Relaxed structures from a DFT study of C on O's site in BaTiO3 (P4mm)

They can include metastable forms and reference structures, such as a clean host or a free molecule. Learned potentials proposed many of the starting structures, and made any amorphous part.

A periodic cell (Ba12CO35Ti12, charge +4), relaxed in r2SCAN:
60
Lattice="-3.972 -7.944 -4.1134 3.972 -7.944 4.1134 -7.944 3.972 4.1134" pbc="T T T"
Ti -6.188 -5.957 -2.107
O -3.755 -9.39 -1.975
C -2.848 -8.438 -1.988
O -3.211 -7.209 -1.971
O -7.979 -5.918 -2.024
O -2.068 -3.968 -2.006
O -5.982 -7.898 -1.941
Ba -7.929 -3.932 -0.062
Ba -3.98 -11.886 -0.005
Ba -0.019 -7.934 0.001
Ba -3.97 -3.891 0.017
O -5.926 -9.914 0.112
O -1.949 -9.942 0.105
O -9.879 -5.962 0.13
O -5.907 -5.92 0.096
O -1.996 -5.915 0.059
O -5.951 -1.961 0.13
O -1.93 -13.907 0.192
O -1.945 -1.919 0.164
Ba -4.092 -7.917 0.375
Ti -1.993 -9.929 1.947
Ti -9.668 -6.167 1.93
Ti -1.937 -5.883 1.937
Ti -5.937 -1.915 1.945
Ti -6.014 -9.922 1.967
O 1.945 -7.93 2.022
Ti -5.89 -5.85 1.974
Ti -2.108 -1.878 1.981
Ti -9.735 -1.777 1.999
O -1.871 -11.969 2.139
O -5.98 -11.907 2.109
O -3.928 -9.969 2.129
O -7.955 -9.902 2.054
O 0.031 -9.916 2.105
O -1.969 -7.918 2.089
O -7.889 -5.913 2.1
O -3.952 -5.876 2.117
O 0.001 -5.942 2.075
O 1.927 -4.013 2.12
O -5.958 -3.942 2.111
O -1.872 -3.888 2.097
O -7.951 -2.019 2.114
O -3.957 -1.962 2.094
O -5.967 0.003 2.097
O -5.984 -7.943 2.161
Ba -3.947 -7.896 4.041
Ba -0.037 -7.901 4.038
Ba -7.939 -7.956 4.086
Ba -3.954 -3.941 4.057
Ba -3.941 -0.013 4.082
Ba -7.941 0.082 4.1
O -5.97 -5.937 4.19
O -1.986 -5.922 4.209
O -5.974 -1.948 4.186
O -5.977 -9.938 4.302
Ti -6.028 -5.886 6.001
Ti -2.083 -5.924 6.036
Ti -5.996 -1.988 5.994
O -3.988 -5.977 6.18
Ba -4.092 -3.933 7.933

A periodic cell (Ba12CO35Ti12, charge -1, atomic moments summing to 0.6 μB), relaxed in r2SCAN:
60
Lattice="-3.972 -7.944 -4.1134 3.972 -7.944 4.1134 -7.944 3.972 4.1134" pbc="T T T"
Ti -5.962 -5.968 -2.144
O -3.961 -9.938 -2.018
O -5.945 -7.944 -1.977
C -1.982 -7.944 -2.009
O -7.927 -5.971 -2.013
O -3.963 -5.954 -2.017
O -1.978 -3.879 -1.975
Ba -3.976 -7.946 0.008
Ba -0.008 -7.943 0.002
Ba -7.96 -3.973 -0.048
Ba -3.973 -3.963 -0.024
O -1.98 -13.92 0.124
O -1.986 -9.985 0.133
O -5.946 -9.928 0.121
O -5.948 -5.949 0.11
O -1.99 -5.897 0.14
O -5.954 -1.993 0.11
O -1.986 -1.969 0.132
Ti -9.946 -5.959 1.939
Ti -9.942 -1.989 1.94
Ti -5.974 -9.93 1.995
Ti -1.994 -9.941 1.966
Ti -5.978 -5.953 1.964
Ti -1.998 -5.951 1.976
Ti -5.975 -1.995 1.963
Ti -1.993 -1.982 1.977
O -5.936 -11.915 2.114
O -1.971 -11.928 2.122
O -7.928 -9.945 2.087
O -3.957 -9.93 2.104
O -0.005 -9.912 2.104
O -5.954 -7.924 2.091
O -1.995 -7.94 2.106
O 1.988 -7.942 2.12
O -7.937 -5.962 2.084
O -0.004 -5.971 2.104
O -3.967 -5.944 2.113
O 1.996 -4.061 2.137
O -5.957 -3.968 2.109
O -1.977 -3.956 2.136
O -7.941 -1.978 2.087
O -3.965 -1.986 2.108
O -5.956 -0.015 2.088
O -5.956 -9.854 4.146
Ba -7.948 -7.948 4.08
Ba -3.976 -7.935 4.085
Ba -0.008 -7.942 4.087
Ba -3.973 -3.972 4.1
Ba -0.008 -3.983 4.097
Ba -7.952 0.004 4.084
Ba -3.977 -0.011 4.091
O -5.955 1.913 4.143
O -1.978 -5.957 4.235
O -5.967 -5.944 4.201
O -5.965 -1.994 4.202
Ti -5.972 -5.96 6.06
Ti -2.001 -5.971 6.109
Ti -5.975 -1.985 6.064
O -3.961 -5.945 6.202
Ba -3.968 -3.973 8.177

A periodic cell (Ba12CO35Ti12, charge +1, atomic moments summing to 0.6 μB), relaxed in r2SCAN:
60
Lattice="-3.972 -7.944 -4.1134 3.972 -7.944 4.1134 -7.944 3.972 4.1134" pbc="T T T"
Ti -6.173 -5.981 -2.095
O -2.017 -11.943 -1.989
O -5.981 -7.921 -1.955
C -2.235 -7.77 -1.991
O -3.305 -6.899 -1.996
O -7.964 -5.913 -2.007
O -2.067 -3.919 -1.988
Ba -7.93 -3.951 -0.029
Ba -3.947 -3.954 0.007
O -1.985 -9.952 0.12
O -5.973 -9.931 0.146
O -9.953 -5.945 0.093
O -5.93 -5.945 0.063
O -1.943 -5.893 0.138
O -5.915 -1.975 0.092
O -2.001 -1.961 0.131
O -1.933 -13.919 0.185
Ba -4.049 -8.023 0.166
Ti -5.882 -1.983 1.934
Ti -9.685 -1.807 1.868
Ti -6.021 -9.98 2.001
Ti -1.998 -9.925 1.964
Ti -9.962 -5.937 1.963
Ti -5.96 -5.947 1.956
Ti -1.974 -5.914 1.952
Ti -1.962 -1.954 1.975
O -1.853 -11.997 2.132
O -5.977 -11.891 2.132
O -3.923 -9.976 2.119
O -7.944 -9.92 2.115
O 0.01 -9.905 2.084
O -5.991 -7.878 2.105
O -1.982 -7.948 2.1
O 1.968 -7.944 2.083
O 0.008 -5.958 2.131
O -7.999 -5.878 2.081
O -3.99 -5.934 2.09
O -1.989 -3.969 2.129
O -5.955 -3.942 2.09
O -3.967 -1.977 2.118
O -0.044 -2.002 2.113
O -7.836 -1.903 2.082
O -5.917 0.04 2.103
Ba -7.98 -7.913 4.047
Ba -3.931 -7.888 4.019
O -5.896 -9.828 4.146
Ba -0.014 -7.935 4.065
Ba -3.983 -3.956 4.072
Ba -0.026 -3.959 4.096
Ba -7.958 -3.929 4.076
Ba -7.94 0.043 4.114
Ba -3.995 -0.004 4.128
O -5.98 -5.935 4.184
O -1.99 -5.936 4.242
O -5.96 -1.966 4.23
Ti -6.037 -5.905 6.024
Ti -2.09 -5.99 6.084
Ti -5.997 -1.951 6.061
O -3.985 -5.981 6.184
Ba -4.05 -4.007 8.093

A periodic cell (Ba12CO35Ti12, charge +3, atomic moments summing to 0.7 μB), relaxed in r2SCAN:
60
Lattice="-3.972 -7.944 -4.1134 3.972 -7.944 4.1134 -7.944 3.972 4.1134" pbc="T T T"
Ti -6.2 -5.96 -2.098
O -1.998 -11.94 -1.988
O -3.986 -9.925 -1.967
O -5.934 -7.909 -1.953
C -2.254 -7.839 -1.972
O -3.219 -7.087 -2.001
O -7.987 -5.922 -2.003
O -2.047 -3.898 -1.995
O -1.98 -5.924 0.01
Ba -7.921 -3.946 -0.031
Ba -3.975 -3.909 0.023
O -1.985 -9.91 0.078
O -5.932 -5.94 0.067
O -5.926 -1.95 0.1
O -1.989 -1.944 0.126
O -1.94 -13.915 0.194
O -5.989 -9.941 0.16
Ba -4.121 -8.035 0.245
O -9.959 -5.865 0.207
Ti -1.997 -5.906 1.897
Ti -5.851 -1.955 1.939
Ti -6.044 -9.983 1.997
Ti -2.007 -9.916 1.958
Ti -9.924 -6.115 2.032
Ti -5.982 -5.932 1.956
Ti -1.935 -1.919 1.959
Ti -9.642 -1.693 1.982
O -1.874 -11.973 2.125
O -5.979 -11.899 2.133
O -3.923 -9.97 2.126
O -7.955 -9.921 2.12
O 0.021 -9.906 2.074
O -5.993 -7.896 2.134
O -1.976 -7.941 2.067
O 1.957 -7.925 2.052
O -7.975 -5.908 2.107
O -3.966 -5.934 2.062
O 0.007 -5.947 2.08
O -1.975 -3.982 2.074
O -5.963 -3.934 2.089
O -3.961 -1.958 2.104
O -7.867 -1.902 2.104
O -5.937 0.051 2.12
Ba -3.933 -7.887 4.002
Ba -3.969 -3.955 4.032
Ba -7.961 -7.934 4.071
Ba -0.027 -7.919 4.052
Ba -7.923 -3.951 4.099
Ba -0.047 -3.97 4.098
Ba -3.984 -0.002 4.113
Ba -7.917 0.076 4.132
O -5.967 -5.929 4.183
O -1.998 -5.936 4.211
O -5.953 -1.957 4.22
O -5.935 -9.882 4.285
Ti -2.097 -5.971 6.032
Ti -6.033 -5.881 6.006
Ti -6.004 -2.001 6.034
O -3.991 -5.968 6.177
Ba -4.089 -4.013 8.02

A periodic cell (Ba26CO77Ti26, charge -2), relaxed in r2SCAN:
130
Lattice="11.9159 3.972 0 0 11.9159 -4.1134 3.972 0 12.3402" pbc="T T T"
Ti 5.935 9.924 -2.174
Ti 9.918 9.927 -2.167
Ti 1.982 10.019 -2.171
Ti 9.94 13.898 -2.175
O 1.988 7.834 -2.008
O 5.977 7.922 -2.018
O 4.026 9.871 -2.029
O 7.952 9.915 -2.012
O 11.9 9.9 -2.024
C 1.988 11.914 -2.033
O 5.963 11.912 -2.022
O 9.911 11.897 -2.019
O 11.863 13.847 -2.027
O 7.946 13.902 -2.01
O 1.986 2.024 0.011
Ba 3.959 3.964 -0.034
Ba 7.947 3.971 -0.031
Ba 3.964 7.94 -0.046
Ba 7.941 7.946 -0.036
Ba 11.93 7.939 -0.034
Ba 3.979 11.917 -0.034
Ba 7.935 11.918 -0.043
Ba 11.923 11.911 -0.048
O 5.968 1.988 0.091
O 1.987 5.959 0.092
O 5.961 5.963 0.098
O 9.921 5.966 0.092
O 1.987 9.892 0.111
O 5.961 9.93 0.112
O 9.927 9.936 0.101
O 9.925 13.901 0.107
Ti 1.986 1.893 1.942
Ti 5.943 1.985 1.941
Ti 1.987 5.932 1.943
Ti 5.962 5.959 1.947
Ti 9.946 5.963 1.939
Ti 1.985 9.91 1.944
Ti 9.93 9.93 1.946
Ti 9.925 13.898 1.948
Ti 5.956 9.929 1.963
O 4.027 2.041 2.087
O 5.978 3.992 2.092
O 9.925 3.978 2.092
O 1.988 4.084 2.124
O 3.991 5.991 2.093
O 7.939 5.976 2.1
O 11.864 6.017 2.086
O 1.988 7.971 2.118
O 5.965 7.959 2.1
O 9.912 7.97 2.095
O 3.978 9.941 2.099
O 7.942 9.948 2.102
O 11.899 9.963 2.093
O 5.963 11.923 2.108
O 9.921 11.93 2.101
O 11.911 13.911 2.096
Ba 3.97 3.978 4.065
Ba 7.942 3.973 4.067
Ba 11.907 3.973 4.079
Ba 11.922 7.95 4.066
Ba 3.975 7.956 4.078
Ba 7.935 7.952 4.075
Ba 3.981 11.917 4.082
Ba 7.928 11.917 4.084
Ba 11.918 11.92 4.073
O 1.985 2.029 4.23
O 5.96 1.988 4.226
O 5.956 5.955 4.216
O 9.925 5.965 4.221
O 5.957 9.926 4.224
O 9.937 9.93 4.216
O 13.903 9.95 4.231
O 9.936 13.903 4.213
O 13.897 13.907 4.221
Ti 5.954 1.987 6.074
Ti 5.953 5.961 6.068
Ti 9.924 5.957 6.063
Ti 13.899 5.953 6.059
Ti 5.95 9.935 6.108
Ti 9.927 9.929 6.061
Ti 13.898 9.926 6.068
Ti 9.927 13.902 6.06
Ti 13.895 13.902 6.066
O 3.972 1.992 6.212
O 7.946 1.992 6.212
O 5.958 3.97 6.206
O 9.92 3.977 6.22
O 13.902 3.979 6.209
O 3.973 5.957 6.212
O 7.947 5.959 6.21
O 11.913 5.964 6.212
O 5.957 7.928 6.193
O 9.931 7.943 6.214
O 13.903 7.953 6.224
O 3.963 9.925 6.203
O 7.96 9.924 6.2
O 11.919 9.927 6.212
O 5.958 11.911 6.198
O 9.947 11.912 6.201
O 13.902 11.918 6.223
O 11.919 13.896 6.209
Ba 3.98 3.963 8.194
Ba 7.932 3.964 8.192
Ba 11.918 3.973 8.185
Ba 3.983 7.945 8.198
Ba 7.927 7.945 8.194
Ba 11.913 7.941 8.192
O 5.958 9.883 8.232
Ba 3.973 11.914 8.175
Ba 7.939 11.913 8.172
Ba 11.911 11.914 8.197
O 5.957 1.985 8.33
O 5.958 5.941 8.303
O 9.932 5.953 8.325
O 13.896 5.959 8.328
O 9.94 9.921 8.318
O 13.898 9.924 8.326
O 13.892 13.897 8.317
Ti 5.952 2.006 10.216
Ti 5.952 5.982 10.168
Ti 9.924 5.958 10.173
Ti 13.893 5.957 10.175
O 3.958 1.979 10.314
O 7.963 1.979 10.311
O 5.96 3.954 10.312
O 9.942 3.961 10.326
O 13.891 3.968 10.318
O 7.966 5.928 10.315
O 11.919 5.946 10.323
O 13.895 7.932 10.327

A periodic cell (Ba26CO77Ti26, atomic moments summing to 1.1 μB), relaxed in r2SCAN:
130
Lattice="11.9159 3.972 0 0 11.9159 -4.1134 3.972 0 12.3402" pbc="T T T"
Ti 1.975 9.827 -2.171
Ti 5.948 9.929 -2.161
Ti 9.922 9.926 -2.158
Ti 9.926 13.899 -2.156
O 1.995 7.873 -1.976
O 5.965 7.941 -2.007
O 3.985 9.902 -2.016
O 7.946 9.929 -2.006
O 11.912 9.916 -2.012
C 2 11.915 -1.98
O 5.95 11.919 -2.005
O 9.929 11.913 -2.006
O 7.953 13.905 -2.003
O 11.921 13.874 -2.013
Ba 3.987 3.983 -0.034
Ba 7.942 3.974 -0.026
Ba 3.98 7.938 -0.023
Ba 7.942 7.945 -0.026
Ba 11.904 7.958 -0.036
Ba 3.991 11.916 0.003
Ba 7.945 11.915 -0.028
Ba 11.908 11.905 -0.024
O 1.992 2.014 0.103
O 5.962 1.988 0.111
O 1.991 5.953 0.117
O 5.964 5.963 0.117
O 9.931 5.962 0.117
O 1.989 9.907 0.119
O 5.959 9.931 0.118
O 9.926 9.931 0.116
O 9.931 13.902 0.116
Ti 1.975 2.088 1.946
Ti 5.947 1.987 1.954
Ti 1.985 5.982 1.958
Ti 5.959 5.96 1.961
Ti 9.928 5.959 1.959
Ti 1.985 9.933 1.955
Ti 5.959 9.926 1.964
Ti 9.927 9.931 1.959
Ti 9.925 13.896 1.959
O 3.99 2.015 2.101
O 1.997 4.043 2.149
O 5.967 3.981 2.11
O 9.945 3.974 2.112
O 3.986 5.979 2.108
O 7.956 5.961 2.112
O 11.926 5.988 2.102
O 5.967 7.949 2.114
O 9.932 7.949 2.11
O 1.991 7.956 2.118
O 3.979 9.935 2.111
O 7.947 9.933 2.113
O 11.912 9.946 2.107
O 5.959 11.918 2.113
O 9.928 11.92 2.111
O 11.917 13.905 2.108
Ba 3.981 3.986 4.095
Ba 7.942 3.973 4.087
Ba 11.895 3.972 4.113
Ba 7.946 7.944 4.087
Ba 3.974 7.952 4.093
Ba 11.909 7.957 4.093
Ba 3.971 11.916 4.094
Ba 7.944 11.916 4.083
Ba 11.916 11.92 4.087
O 1.99 2.011 4.233
O 5.96 1.985 4.23
O 5.962 5.961 4.231
O 9.933 5.959 4.23
O 5.961 9.932 4.234
O 9.93 9.933 4.23
O 13.904 9.947 4.237
O 9.933 13.902 4.227
O 13.903 13.906 4.232
Ti 5.958 1.986 6.073
Ti 5.957 5.955 6.074
Ti 9.928 5.957 6.072
Ti 13.9 5.963 6.068
Ti 5.954 9.923 6.08
Ti 9.929 9.93 6.072
Ti 13.896 9.931 6.072
Ti 9.93 13.903 6.07
Ti 13.897 13.902 6.072
O 3.977 1.987 6.224
O 7.947 1.989 6.222
O 5.961 3.971 6.223
O 9.932 3.972 6.223
O 13.905 3.976 6.216
O 3.976 5.958 6.223
O 7.95 5.958 6.222
O 11.919 5.959 6.221
O 5.962 7.94 6.224
O 9.932 7.944 6.224
O 13.905 7.951 6.226
O 3.974 9.929 6.225
O 7.949 9.929 6.221
O 11.917 9.932 6.221
O 5.962 11.914 6.234
O 9.932 11.918 6.221
O 13.904 11.92 6.231
O 11.92 13.901 6.221
Ba 3.97 3.968 8.201
Ba 7.947 3.966 8.196
Ba 11.918 3.973 8.201
Ba 3.96 7.928 8.191
Ba 7.955 7.926 8.19
Ba 11.917 7.943 8.198
Ba 7.957 11.917 8.181
Ba 11.914 11.917 8.202
O 5.96 1.983 8.344
O 5.962 5.946 8.334
O 9.935 5.956 8.338
O 13.903 5.958 8.341
O 5.962 9.9 8.327
O 9.932 9.93 8.336
O 13.898 9.929 8.34
O 13.901 13.903 8.343
Ti 5.955 1.981 10.189
Ti 5.957 5.931 10.179
Ti 9.932 5.958 10.182
Ti 13.896 5.957 10.182
O 3.973 1.986 10.337
O 7.951 1.986 10.332
O 5.963 3.961 10.341
O 9.937 3.972 10.335
O 13.903 3.973 10.34
O 7.956 5.942 10.329
O 11.921 5.957 10.335
O 13.898 7.941 10.337
Ba 3.958 0 12.3

A periodic cell (Ba26CO77Ti26, charge +2), relaxed in r2SCAN:
130
Lattice="11.9159 3.972 0 0 11.9159 -4.1134 3.972 0 12.3402" pbc="T T T"
Ti 1.958 9.795 -2.202
Ti 5.94 9.929 -2.133
Ti 9.911 9.924 -2.145
C 1.997 12.022 -2.126
Ti 9.864 13.891 -2.137
O 1.986 7.873 -1.999
O 5.932 7.94 -1.991
O 7.94 9.929 -1.991
O 11.908 9.898 -1.992
O 3.949 9.958 -2.012
O 5.944 11.917 -1.995
O 9.945 11.922 -1.992
O 7.955 13.907 -1.992
O 11.963 13.948 -2.016
Ba 3.98 3.979 -0.003
Ba 7.907 3.957 -0.019
Ba 3.966 7.948 -0.022
Ba 7.923 7.939 -0.021
Ba 11.87 7.952 -0.008
Ba 3.978 11.909 0.048
Ba 7.929 11.908 -0.023
Ba 11.893 11.916 -0.027
O 5.931 1.983 0.134
O 5.941 5.944 0.118
O 1.976 5.964 0.115
O 9.931 5.954 0.118
O 5.942 9.927 0.115
O 9.928 9.912 0.112
O 1.975 9.951 0.109
O 9.923 13.902 0.11
O 1.978 0.842 0.938
Ti 1.961 6.021 1.95
Ti 1.964 9.943 1.95
Ti 5.884 1.981 1.983
Ti 9.878 5.944 1.969
Ti 5.922 5.956 1.963
Ti 5.945 9.919 1.96
Ti 9.909 9.917 1.955
Ti 9.905 13.888 1.954
O 2.004 4.028 2.075
O 5.953 3.982 2.121
O 9.943 3.985 2.115
O 3.972 5.976 2.112
O 7.954 5.958 2.107
O 5.956 7.944 2.109
O 9.928 7.943 2.113
O 1.977 7.959 2.103
O 3.959 9.929 2.11
O 7.937 9.926 2.103
O 11.915 9.935 2.107
O 5.943 11.914 2.105
O 9.917 11.914 2.102
O 11.9 13.903 2.107
O 3.958 2.022 2.165
O 11.952 6.01 2.176
Ti 1.913 2.182 2.41
Ba 7.93 3.971 4.091
Ba 3.963 7.947 4.09
Ba 7.927 7.939 4.088
Ba 3.946 11.88 4.083
Ba 7.943 11.887 4.064
Ba 11.888 11.915 4.077
O 5.944 1.984 4.224
Ba 4.007 4.029 4.155
Ba 11.868 3.959 4.162
O 5.957 5.967 4.239
O 9.924 5.957 4.244
Ba 11.847 8 4.158
O 5.948 9.927 4.237
O 9.919 9.924 4.217
O 13.891 9.922 4.235
O 9.891 13.901 4.236
O 13.872 13.888 4.213
O 1.97 2.057 4.289
Ti 13.855 13.869 6.042
Ti 5.948 1.982 6.062
Ti 5.948 5.959 6.08
Ti 9.902 5.951 6.082
Ti 5.938 9.908 6.08
Ti 9.925 9.915 6.057
Ti 13.88 9.931 6.074
Ti 9.912 13.905 6.068
O 3.953 1.992 6.235
O 7.932 1.983 6.214
O 5.95 3.974 6.219
O 9.919 3.971 6.226
O 13.888 3.986 6.233
O 3.964 5.963 6.233
O 7.938 5.959 6.236
O 11.919 5.963 6.25
Ti 13.882 5.979 6.218
O 5.949 7.94 6.234
O 9.925 7.942 6.224
O 3.945 9.913 6.201
O 7.943 9.914 6.205
O 11.903 9.926 6.222
O 5.947 11.932 6.229
O 9.938 11.909 6.195
O 13.876 11.912 6.219
O 11.89 13.894 6.215
O 13.891 7.953 6.268
Ba 8.086 11.821 8.091
Ba 15.709 15.792 8.097
Ba 3.952 3.99 8.213
Ba 7.944 3.975 8.193
Ba 11.885 3.962 8.21
Ba 3.938 7.918 8.193
Ba 7.944 7.918 8.195
Ba 11.885 7.956 8.224
Ba 11.9 11.913 8.21
O 5.946 1.982 8.264
O 13.905 5.959 8.324
O 5.948 9.893 8.307
O 5.949 5.912 8.37
O 9.916 5.952 8.356
O 9.935 9.909 8.356
O 13.884 9.934 8.358
O 13.864 13.878 8.354
Ti 5.936 1.945 10.047
Ti 5.937 5.907 10.209
Ti 9.893 5.953 10.196
Ti 13.855 5.957 10.198
O 9.915 3.961 10.345
O 13.859 3.97 10.301
O 7.937 5.925 10.35
O 11.919 5.958 10.336
O 13.896 7.924 10.337
O 4.005 1.966 10.381
O 7.894 1.969 10.386
O 5.949 3.894 10.425

A periodic cell (Ba26CO77Ti26, charge +4), relaxed in r2SCAN:
130
Lattice="11.9159 3.972 0 0 11.9159 -4.1134 3.972 0 12.3402" pbc="T T T"
Ti 2.268 9.702 -2.161
Ti 6.082 9.95 -2.161
Ti 9.995 9.948 -2.158
Ti 9.796 13.976 -2.1
O 1.947 7.895 -1.968
O 5.982 7.97 -2.008
O 11.925 9.918 -1.996
O 4.042 9.972 -1.987
O 7.984 9.986 -1.999
C 1.113 11.396 -1.981
O 5.983 11.941 -1.992
O 10.047 12.016 -1.979
O 7.951 13.918 -1.994
O 12.12 14.417 -1.963
Ba 3.994 3.997 -0.083
Ba 7.927 3.995 -0.078
Ba 11.897 7.955 -0.057
Ba 4.017 7.921 0.01
Ba 7.954 7.948 -0.036
Ba 7.961 11.905 0.005
Ba 11.91 11.925 0.012
O 5.962 1.998 0.137
O 1.99 5.944 0.137
O 5.95 5.953 0.126
O 2.021 9.931 0.101
O 5.985 9.923 0.126
O 9.946 9.919 0.134
Ba 4.026 11.898 0.051
O 9.942 13.905 0.137
O 1.965 1.971 0.222
O 9.988 5.941 0.217
Ti 5.994 1.992 1.96
Ti 2.181 2.175 2.034
Ti 9.689 5.94 2.041
Ti 1.943 6.048 1.963
Ti 5.855 5.957 1.964
Ti 5.966 9.915 1.964
Ti 9.93 9.922 1.972
Ti 1.996 9.956 1.956
Ti 9.883 13.872 2.01
O 3.969 1.918 2.136
O 1.898 3.948 2.147
O 5.943 3.95 2.123
O 12.663 4.68 2.148
O 3.961 5.919 2.113
O 7.899 5.974 2.117
O 2.006 7.935 2.098
O 5.94 7.923 2.113
O 3.985 9.927 2.106
O 7.974 9.881 2.115
O 11.931 9.943 2.117
O 5.965 11.907 2.102
O 9.925 11.892 2.121
O 7.945 13.882 2.112
O 11.934 13.877 2.127
O 9.886 4.013 2.21
O 10.045 7.87 2.156
Ba 3.979 7.96 4.095
Ba 7.932 7.968 4.113
Ba 3.978 11.916 4.057
Ba 7.94 11.9 4.086
Ba 11.908 11.927 4.09
O 1.96 1.97 4.173
O 5.965 1.986 4.235
Ba 4.001 4.012 4.153
Ba 7.905 3.983 4.168
O 5.954 5.967 4.241
O 9.96 5.976 4.22
Ba 11.899 8.005 4.177
O 5.973 9.929 4.225
O 9.939 9.936 4.243
O 13.914 9.946 4.231
O 9.925 13.889 4.218
O 13.904 13.896 4.196
Ba 11.77 3.989 4.502
Ti 13.885 13.902 6.011
Ti 5.958 1.983 6.074
Ti 5.941 5.978 6.083
Ti 9.898 6.021 6.116
Ti 13.915 5.995 6.074
Ti 5.97 9.922 6.054
Ti 9.931 9.974 6.078
Ti 13.904 9.968 6.065
Ti 9.927 13.917 6.05
O 3.961 1.983 6.197
O 5.958 3.974 6.224
O 13.909 3.976 6.223
O 3.979 5.982 6.232
O 7.953 5.976 6.221
O 11.912 5.988 6.245
O 9.929 7.95 6.234
O 13.919 7.947 6.202
O 5.969 7.959 6.231
O 3.972 9.928 6.194
O 7.955 9.942 6.223
O 11.931 9.937 6.219
O 5.965 11.931 6.21
O 9.935 11.928 6.231
O 13.903 11.937 6.221
O 11.921 13.908 6.215
O 9.887 3.962 6.281
Ba 7.978 11.924 8.149
Ba 3.98 3.983 8.182
Ba 7.948 3.977 8.194
Ba 11.906 3.985 8.222
Ba 7.995 7.92 8.155
Ba 3.969 7.965 8.181
Ba 11.936 7.974 8.19
Ba 11.947 11.937 8.181
O 5.966 1.989 8.319
O 5.964 5.964 8.345
O 9.937 5.982 8.329
O 13.901 5.986 8.292
O 9.961 9.954 8.348
O 6.021 9.918 8.373
O 13.925 9.967 8.354
O 13.94 13.964 8.418
Ti 5.967 1.974 10.137
Ti 13.886 5.997 10.112
Ti 5.974 5.896 10.173
Ti 9.934 5.985 10.168
O 3.97 2.02 10.288
O 7.945 1.994 10.336
O 5.97 3.972 10.336
O 9.937 3.983 10.318
O 13.87 3.993 10.266
O 7.955 5.977 10.328
O 11.93 5.982 10.328
O 13.899 7.966 10.32
Ba 3.876 0.033 12.029

A periodic cell (Ba26CO77Ti26, charge -1, atomic moments summing to 0.6 μB), relaxed in r2SCAN:
130
Lattice="11.9159 3.972 0 0 11.9159 -4.1134 3.972 0 12.3402" pbc="T T T"
Ti 1.98 9.931 -2.194
Ti 5.944 9.932 -2.169
Ti 9.926 9.929 -2.164
Ti 9.93 13.905 -2.17
O 1.993 7.855 -2.003
O 5.96 7.944 -2.015
O 3.985 9.921 -2.032
O 7.947 9.934 -2.012
O 11.907 9.912 -2.023
C 1.992 11.916 -2.023
O 5.958 11.917 -2.014
O 9.933 11.919 -2.014
O 7.949 13.902 -2.015
O 11.916 13.895 -2.033
O 1.989 2.054 0.019
Ba 3.974 3.979 -0.043
Ba 7.939 3.974 -0.036
Ba 3.972 7.942 -0.037
Ba 7.939 7.948 -0.034
Ba 11.917 7.95 -0.044
Ba 3.97 11.912 -0.006
Ba 7.94 11.916 -0.035
Ba 11.92 11.912 -0.042
O 5.963 1.982 0.099
O 1.989 5.962 0.1
O 5.966 5.963 0.105
O 9.926 5.959 0.1
O 1.988 9.877 0.136
O 5.957 9.931 0.113
O 9.925 9.935 0.103
O 9.935 13.902 0.104
Ti 1.983 1.986 1.918
Ti 5.946 1.979 1.942
Ti 1.985 5.956 1.946
Ti 9.933 5.955 1.943
Ti 9.932 9.931 1.946
Ti 9.929 13.898 1.947
Ti 5.953 5.96 1.95
Ti 1.986 9.917 1.958
Ti 5.955 9.928 1.963
O 3.983 1.996 2.084
O 5.961 3.973 2.097
O 9.935 3.974 2.099
O 1.99 4.064 2.125
O 3.989 5.981 2.098
O 7.949 5.958 2.1
O 11.914 5.969 2.083
O 5.97 7.949 2.104
O 9.934 7.946 2.098
O 1.989 7.958 2.131
O 3.983 9.933 2.112
O 7.949 9.933 2.102
O 11.906 9.953 2.095
O 5.965 11.918 2.109
O 9.925 11.922 2.101
O 11.912 13.904 2.106
Ba 3.972 3.978 4.077
Ba 7.945 3.97 4.076
Ba 11.919 3.971 4.102
Ba 3.977 7.947 4.084
Ba 7.942 7.945 4.076
Ba 11.921 7.951 4.074
Ba 3.98 11.917 4.084
Ba 7.934 11.916 4.08
Ba 11.914 11.916 4.082
O 5.955 1.984 4.222
O 5.962 5.949 4.211
O 9.937 5.96 4.219
O 5.962 9.926 4.224
O 9.935 9.929 4.214
O 13.902 9.942 4.236
O 9.936 13.902 4.213
O 13.898 13.904 4.225
O 1.987 2.043 4.254
Ti 5.955 1.986 6.071
Ti 5.956 5.956 6.06
Ti 9.93 5.957 6.062
Ti 13.901 5.964 6.074
Ti 5.954 9.92 6.094
Ti 9.93 9.928 6.056
Ti 13.899 9.925 6.071
Ti 9.929 13.9 6.055
Ti 13.896 13.901 6.065
O 3.98 1.99 6.222
O 7.949 1.988 6.209
O 5.963 3.968 6.209
O 9.931 3.974 6.217
O 13.904 3.979 6.215
O 3.977 5.956 6.212
O 7.95 5.956 6.207
O 11.914 5.963 6.222
O 5.962 7.926 6.188
O 9.934 7.944 6.214
O 13.902 7.959 6.239
O 3.966 9.927 6.204
O 7.959 9.924 6.2
O 11.918 9.929 6.216
O 5.96 11.912 6.206
O 9.94 11.914 6.205
O 13.902 11.92 6.223
O 11.919 13.9 6.216
Ba 3.975 3.967 8.195
Ba 7.944 3.965 8.187
Ba 11.918 3.971 8.193
Ba 3.971 7.934 8.187
Ba 7.943 7.933 8.184
Ba 11.915 7.945 8.197
O 5.96 9.858 8.243
Ba 3.979 11.918 8.162
Ba 7.936 11.915 8.159
Ba 11.916 11.914 8.192
O 5.962 1.986 8.333
O 5.962 5.946 8.307
O 9.936 5.956 8.332
O 13.896 5.96 8.335
O 9.935 9.93 8.328
O 13.896 9.93 8.335
O 13.899 13.906 8.329
Ti 5.957 1.998 10.203
Ti 5.957 5.961 10.163
Ti 9.926 5.958 10.174
Ti 13.895 5.959 10.176
O 3.963 1.987 10.315
O 7.961 1.985 10.312
O 5.962 3.964 10.306
O 9.942 3.969 10.326
O 13.895 3.973 10.324
O 7.962 5.939 10.319
O 11.917 5.959 10.328
O 13.893 7.943 10.33
